Relaxed structures: TiAl3

In TiAl3, one Al atom in 27 (site 1 of 2) was replaced by Sc or Zr. All runs used one cell of 36 atoms, in which the atoms and the lattice relaxed.

Sc substituting for Al (site 1 of 2) in TiAl3 (I4/mmm), 1 in 27, relaxed in r2SCAN:
{"group": "I4/mmm", "cell": {"a": 11.571, "c": 8.538}, "sites": [["Al", "4d", 0, 0.5, 0.25], ["Al", "8h", 0.165, 0.165, 0.5], ["Al", "8i", 0, 0.3325, 0], ["Al", "16k", 0.1659, 0.3341, 0.25], ["Al", "16n", 0, 0.1687, 0.25], ["Sc", "2a", 0, 0, 0], ["Ti", "2b", 0, 0, 0.5], ["Ti", "8h", 0.1736, 0.1736, 0], ["Ti", "8j", 0, 0.3331, 0.5]]}

Sc substituting for Al (site 1 of 2) in TiAl3 (I4/mmm), 1 in 27, relaxed in PBEsol:
{"group": "I4/mmm", "cell": {"a": 11.54, "c": 8.525}, "sites": [["Al", "4d", 0, 0.5, 0.25], ["Al", "8h", 0.1649, 0.1649, 0.5], ["Al", "8i", 0, 0.3327, 0], ["Al", "16k", 0.1661, 0.3339, 0.25], ["Al", "16n", 0, 0.1684, 0.2496], ["Sc", "2a", 0, 0, 0], ["Ti", "2b", 0, 0, 0.5], ["Ti", "8h", 0.1733, 0.1733, 0], ["Ti", "8j", 0, 0.3329, 0.5]]}

Sc substituting for Al (site 1 of 2) in TiAl3 (I4/mmm), 1 in 27, relaxed in r2SCAN+SOC:
{"group": "I4/mmm", "cell": {"a": 11.572, "c": 8.538}, "sites": [["Al", "4d", 0, 0.5, 0.25], ["Al", "8h", 0.165, 0.165, 0.5], ["Al", "8i", 0, 0.3325, 0], ["Al", "16k", 0.1659, 0.3341, 0.25], ["Al", "16n", 0, 0.1687, 0.25], ["Sc", "2a", 0, 0, 0], ["Ti", "2b", 0, 0, 0.5], ["Ti", "8h", 0.1736, 0.1736, 0], ["Ti", "8j", 0, 0.3331, 0.5]]}

Zr substituting for Al (site 1 of 2) in TiAl3 (I4/mmm), 1 in 27, relaxed in r2SCAN:
{"group": "I4/mmm", "cell": {"a": 11.579, "c": 8.539}, "sites": [["Al", "4d", 0, 0.5, 0.25], ["Al", "8h", 0.165, 0.165, 0.5], ["Al", "8i", 0, 0.3334, 0], ["Al", "16k", 0.166, 0.334, 0.25], ["Al", "16n", 0, 0.1696, 0.2503], ["Ti", "2b", 0, 0, 0.5], ["Ti", "8h", 0.1733, 0.1733, 0], ["Ti", "8j", 0, 0.3326, 0.5], ["Zr", "2a", 0, 0, 0]]}

Zr substituting for Al (site 1 of 2) in TiAl3 (I4/mmm), 1 in 27, relaxed in PBEsol:
{"group": "I4/mmm", "cell": {"a": 11.547, "c": 8.524}, "sites": [["Al", "4d", 0, 0.5, 0.25], ["Al", "8h", 0.1649, 0.1649, 0.5], ["Al", "8i", 0, 0.3337, 0], ["Al", "16k", 0.1661, 0.3339, 0.25], ["Al", "16n", 0, 0.1692, 0.25], ["Ti", "2b", 0, 0, 0.5], ["Ti", "8h", 0.173, 0.173, 0], ["Ti", "8j", 0, 0.3324, 0.5], ["Zr", "2a", 0, 0, 0]]}

Zr substituting for Al (site 1 of 2) in TiAl3 (I4/mmm), 1 in 27, relaxed in r2SCAN+SOC:
{"group": "I4/mmm", "cell": {"a": 11.579, "c": 8.539}, "sites": [["Al", "4d", 0, 0.5, 0.25], ["Al", "8h", 0.165, 0.165, 0.5], ["Al", "8i", 0, 0.3335, 0], ["Al", "16k", 0.166, 0.334, 0.25], ["Al", "16n", 0, 0.1696, 0.2503], ["Ti", "2b", 0, 0, 0.5], ["Ti", "8h", 0.1733, 0.1733, 0], ["Ti", "8j", 0, 0.3326, 0.5], ["Zr", "2a", 0, 0, 0]]}
